Relaxed structures: CSe2

The crystal structure of CSe2 was changed from P42/mnm to Cmce, Pa-3, Pbcn or P41212. The composition was held, and the atoms and the lattice relaxed within each structure's symmetry.

CSe2 (Cmce), relaxed in HSE06+D3 (VASP):
{"group": "Cmce", "cell": {"a": 7.027, "b": 5.978, "c": 9.489}, "sites": [["C", "4a", 0, 0, 0], ["Se", "8f", 0, 0.2048, 0.8775]]}

CSe2 (Cmce), relaxed in LDA (VASP) (doubtful: it relaxed to a cell whose proportions differ from the given one's by over 8%):
{"group": "Cmce", "cell": {"a": 5.993, "b": 5.473, "c": 8.973}, "sites": [["C", "4a", 0, 0, 0], ["Se", "8f", 0, 0.2176, 0.8648]]}

CSe2 (P42/mnm), started as P41212, unstable to distortion according to a learned potential, relaxed in HSE06+D3 (VASP):
{"group": "P4_2/mnm", "cell": {"a": 6.87, "c": 4.504}, "sites": [["C", "2b", 0, 0, 0.5], ["Se", "4g", 0.1737, 0.1737, 0.5]]}

CSe2 (P42/mnm), started as P41212, unstable to distortion according to a learned potential, relaxed in r2SCAN+D3(BJ) (our DFT code):
{"group": "P4_2/mnm", "cell": {"a": 6.536, "c": 4.286}, "sites": [["C", "2b", 0, 0, 0.5], ["Se", "4g", 0.183, 0.183, 0.5]]}

CSe2 (P42/mnm), started as P41212, unstable to distortion according to a learned potential, relaxed in LDA (VASP):
{"group": "P4_2/mnm", "cell": {"a": 6.159, "c": 4.169}, "sites": [["C", "2b", 0, 0, 0.5], ["Se", "4g", 0.1947, 0.1947, 0.5]]}
